RbNiO6I (P312)

This crystal was modelled from KNiO6I (P312) by replacing K by Rb.

The geometry is from PBEsol (Quantum ESPRESSO, 45 Ry cutoff) under symmetry constraints. Values from the hybrid HSE06 (VASP) and PBEsol+U (VASP; U = 6.4 eV on Ni d) follow a separate relaxation.

Computing times, on virtual CPUs of a shared Intel Xeon server
Method | k-points | One run
PBEsol (Quantum ESPRESSO) | 6×6×4 | 1.8 min on 2 CPUs
PBEsol+U (VASP) | 6×6×4 | not given
r2SCAN (VASP) | 6×6×4 | not given
TASK (VASP) | 6×6×4 | not given
LC-ωPBE (VASP) | 4×4×3 | not given
HSE06 (VASP) | 4×4×3 | not given
One run is the wall time to compute the 9-atom cell from scratch, at fixed geometry with those k-points, plus any analysis of its bands, orbitals and charges, which differs between methods. Semilocal runs correct the energies, forces and stresses of LC-ωPBE (VASP) and HSE06 (VASP) for a coarse k-mesh, and a single run's time leaves them out.

The properties listed below are for a state with no moment on Ni. Spin-orbit coupling is left out of the properties listed below, though the crystal holds I. The formation energy's elemental references include the I2 molecule. The HSE06 k-mesh is coarse, which can put its gap about 0.05 eV off.

The crystal is trigonal (P312). Its primitive cell in extended XYZ format, in Å:
9
Lattice="0 2.4901 -4.3129 0 2.4901 4.3129 6.3929 0 0" pbc="T T T"
O 4.26 0.956 1.612
O 4.26 3.106 0.022
O 4.26 3.408 2.679
O 2.133 4.024 1.612
O 2.133 1.874 0.022
O 2.133 1.572 2.679
Rb 0 0 0
Ni 3.196 2.49 1.438
I 3.196 2.49 -1.438

Property | PBEsol | HSE06 | PBEsol+U
Band gap (eV) | 1.28 | 3.23 | 1.84
Formation energy (eV/atom) | −0.874 | −0.761 | n/a
Volume per atom (Å³) | 15.26 | 15.21 | 14.98
Bulk modulus (GPa) | 58 | n/a | 59
Harmonic-mean electron mass (m_e) | 2.852 | n/a | 2.815
Shear modulus (GPa) | 29 | n/a | 30

In PBEsol the gap is direct; the valence edge is mainly O p and Ni d; the conduction edge is mainly O p and Ni d. LC-ωPBE typically makes a semiconductor's gap 4.5 eV too wide. The hybrid LC-ωPBE in the program VASP disagrees on the band gap, giving 8.50 eV. Local-orbital LDA+U in the program SIESTA disagrees on the harmonic-mean electron mass, giving 2.022 m_e.

At 0 K, PBEsol finds no imaginary vibration at the zone centre.